Relaxed structures: La8AuZn2

Films of La8AuZn2 were cut with (010), (100) or (110) faces. Each has the bulk's composition, and bare surfaces. Indices refer to the conventional cell of the ordered crystal (C2/m). The in-plane lattice was held at the bulk's, and all atoms relaxed.

La8AuZn2 (C2/m), relaxed in PBEsol:
{"group": "C2/m", "cell": {"a": 18.416, "b": 5.201, "c": 6.899, "beta": 102.54}, "sites": [["Au", "2a", 0, 0, 0], ["La", "4i", 0.0242, 0.5, 0.7717], ["La", "4i", 0.0912, 0, 0.4524], ["La", "4i", 0.1644, 0, 0.9585], ["La", "4i", 0.201, 0.5, 0.3012], ["Zn", "4i", 0.1885, 0.5, 0.7278]]}

La8AuZn2 (C2/m), relaxed in r2SCAN+D3(BJ):
{"group": "C2/m", "cell": {"a": 18.673, "b": 5.301, "c": 6.89, "beta": 100.96}, "sites": [["Au", "2a", 0, 0, 0], ["La", "4i", 0.028, 0.5, 0.7716], ["La", "4i", 0.0898, 0, 0.4471], ["La", "4i", 0.163, 0, 0.9521], ["La", "4i", 0.1998, 0.5, 0.3077], ["Zn", "4i", 0.194, 0.5, 0.7405]]}

The (010) surface of La8AuZn2 (C2/m), 7.8 Å film, relaxed in r2SCAN:
33
Lattice="18.8426 -0.1762 0 -1.2015 6.8469 0 0 0 18.205" pbc="T T F"
La 10.944 1.169 6.194
La 6.591 5.388 6.216
La 6.247 1.758 6.277
La 11.41 4.889 6.284
La 14.779 0.667 6.566
La 0.663 1.785 6.632
Zn 3.589 3.08 6.628
Zn 14.115 3.636 6.596
La 17.036 4.921 6.617
La 2.818 6.013 6.595
Au 8.827 3.335 6.783
Au 0 0 9.102
Zn 5.736 0.242 9.103
La 8.607 1.248 9.104
La 2.942 1.464 9.111
La 16.779 2.211 9.075
La 12.271 2.532 9.072
La 5.37 4.138 9.133
La 0.862 4.459 9.13
La 14.699 5.206 9.094
La 9.034 5.422 9.101
Zn 11.905 6.428 9.102
Au 8.814 3.335 11.422
La 14.823 0.658 11.61
La 0.605 1.75 11.588
Zn 3.526 3.035 11.609
Zn 14.052 3.59 11.577
La 16.979 4.886 11.573
La 2.863 6.004 11.639
La 6.231 1.781 11.921
La 11.394 4.912 11.928
La 11.05 1.282 11.989
La 6.697 5.501 12.011

The (010) surface of La8AuZn2 (C2/m), 7.8 Å film, relaxed in PBEsol:
33
Lattice="18.21 -0.0033 0 -1.0987 6.8107 0 0 0 18.205" pbc="T T F"
La 5.971 1.934 6.332
La 11.152 4.867 6.336
La 10.647 1.184 6.36
La 6.421 5.584 6.37
La 0.411 1.796 6.639
La 16.723 5.028 6.637
La 14.386 0.674 6.662
Zn 3.267 3.17 6.666
Zn 13.872 3.652 6.652
La 2.707 6.137 6.669
Au 8.561 3.407 6.858
Au 0 0 9.102
Zn 5.537 0.286 9.1
La 8.308 1.324 9.101
La 2.777 1.518 9.107
La 16.157 2.457 9.094
La 11.953 2.666 9.09
La 5.158 4.141 9.115
La 0.954 4.35 9.111
La 14.335 5.289 9.098
La 8.803 5.483 9.104
Zn 11.574 6.521 9.105
Au 8.551 3.401 11.347
La 14.404 0.671 11.536
Zn 13.844 3.637 11.539
La 2.725 6.133 11.543
La 0.389 1.78 11.568
Zn 3.239 3.156 11.553
La 16.7 5.011 11.566
La 10.69 1.223 11.835
La 6.464 5.624 11.845
La 5.959 1.94 11.869
La 11.14 4.874 11.872

The (010) surface of La8AuZn2 (C2/m), 7.8 Å film, relaxed in r2SCAN+D3(BJ):
33
Lattice="18.6465 -0.1666 0 -1.1861 6.7816 0 0 0 18.205" pbc="T T F"
La 10.858 1.181 6.183
La 6.52 5.336 6.196
La 6.174 1.715 6.283
La 11.303 4.879 6.29
La 14.678 0.65 6.552
La 0.6 1.777 6.597
Zn 3.538 3.052 6.618
Zn 13.978 3.599 6.594
La 16.906 4.869 6.587
La 2.743 5.971 6.574
Au 8.736 3.307 6.79
Au 0 0 9.102
Zn 5.647 0.245 9.103
La 8.517 1.235 9.105
La 2.883 1.467 9.108
La 16.601 2.22 9.081
La 12.148 2.512 9.079
La 5.312 4.103 9.126
La 0.86 4.395 9.124
La 14.577 5.148 9.097
La 8.943 5.38 9.1
Zn 11.813 6.37 9.102
Au 8.724 3.308 11.415
La 14.717 0.644 11.631
La 0.554 1.746 11.618
Zn 3.482 3.016 11.611
Zn 13.923 3.563 11.587
La 16.86 4.838 11.608
La 2.782 5.965 11.653
La 6.157 1.736 11.915
La 11.286 4.9 11.922
La 10.941 1.279 12.009
La 6.602 5.434 12.022

The (100) surface of La8AuZn2 (C2/m), 9.0 Å film, relaxed in r2SCAN:
11
Lattice="5.3472 0 0 0 6.9508 0 0 0 20.2145" pbc="T T F"
La 0 3.387 6.602
Zn 0 6.367 7.004
La 2.674 1.018 7.14
La 2.674 4.808 8.465
La 0 0.358 9.804
Au 2.674 2.017 10.107
La 0 3.676 10.41
La 2.674 6.177 11.75
La 2.674 3.016 13.075
Zn 0 4.617 13.211
La 0 0.647 13.613

The (100) surface of La8AuZn2 (C2/m), 9.0 Å film, relaxed in PBEsol:
11
Lattice="5.2015 0.0001 0 0.0001 6.8988 0 0 0 20.2145" pbc="T T F"
La 0 3.27 6.772
Zn 0 6.273 7.041
La 2.601 1.037 7.192
La 2.601 4.792 8.519
La 0 0.338 9.815
Au 2.601 2.002 10.107
La 0 3.666 10.4
La 2.601 6.11 11.696
La 2.601 2.967 13.023
Zn 0 4.63 13.174
La 0 0.734 13.442

The (100) surface of La8AuZn2 (C2/m), 9.0 Å film, relaxed in r2SCAN+D3(BJ):
11
Lattice="5.3028 0 0 0 6.884 0 0 0 20.2145" pbc="T T F"
La 0 3.349 6.583
Zn 0 6.311 7.022
La 2.651 1.016 7.132
La 2.651 4.772 8.462
La 0 0.353 9.827
Au 2.651 1.998 10.107
La 0 3.642 10.387
La 2.651 6.107 11.752
La 2.651 2.979 13.083
Zn 0 4.568 13.192
La 0 0.646 13.631

The (110) surface of La8AuZn2 (C2/m), 10.0 Å film, relaxed in r2SCAN:
22
Lattice="6.9508 0.0935 0 -1.8901 9.6178 0 0 0 22.7499" pbc="T T F"
La 1.218 0.017 6.613
La 3.595 6.732 7.415
Zn 0.559 6.983 7.539
La -0.786 4.247 7.765
La 2.677 3.238 8.206
La 4.236 0.109 8.868
Au 0.178 1.548 8.973
La -0.945 8.226 9.782
Zn 4.545 5.653 10.208
La 1.56 5.685 10.586
La 5.127 2.773 11.155
La 1.883 1.791 11.595
La 3.56 8.497 12.164
Zn 0.574 8.529 12.542
La -0.886 5.862 12.968
Au -0.119 2.922 13.777
La 2.774 4.455 13.882
La 4.333 1.326 14.544
La 0.845 0.223 14.985
Zn 4.561 7.198 15.211
La 1.525 7.449 15.335
La 5.792 4.547 16.137

The (110) surface of La8AuZn2 (C2/m), 10.0 Å film, relaxed in PBEsol:
22
Lattice="6.8988 0.0015 0 -1.9998 9.3568 0 0 0 22.7499" pbc="T T F"
La -0.481 9.328 6.671
Zn 0.63 6.726 7.694
La 3.636 6.697 7.663
La -0.839 4.081 7.882
La 2.617 3.235 8.376
Au 0.21 1.369 8.889
La 4.115 0.139 9.11
La -1.066 7.904 9.841
Zn 4.37 5.236 10.321
La 1.435 5.59 10.645
La 5.203 2.452 11.144
La 1.697 1.887 11.606
La 3.465 8.106 12.105
Zn 0.53 8.46 12.429
La -0.933 5.789 12.909
La 2.785 4.199 13.64
Au -0.209 2.968 13.861
La 4.283 1.104 14.374
La 0.84 0.256 14.868
La 1.264 6.998 15.087
Zn 4.27 6.969 15.056
La 5.381 4.367 16.079

The (110) surface of La8AuZn2 (C2/m), 10.0 Å film, relaxed in r2SCAN+D3(BJ):
22
Lattice="6.884 0.0889 0 -1.877 9.5217 0 0 0 22.7499" pbc="T T F"
La 1.22 0.026 6.612
La 3.573 6.677 7.413
Zn 0.551 6.893 7.531
La -0.802 4.185 7.742
La 2.653 3.217 8.198
La 4.195 0.107 8.886
Au 0.18 1.533 8.991
La -0.919 8.138 9.784
Zn 4.494 5.591 10.202
La 1.519 5.618 10.586
La 5.052 2.735 11.152
La 1.887 1.78 11.597
La 3.544 8.417 12.164
Zn 0.569 8.445 12.547
La -0.902 5.808 12.965
Au -0.124 2.892 13.759
La 2.745 4.407 13.864
La 4.287 1.297 14.552
La 0.858 0.24 15.008
Zn 4.512 7.143 15.219
La 1.49 7.359 15.337
La 5.72 4.488 16.138
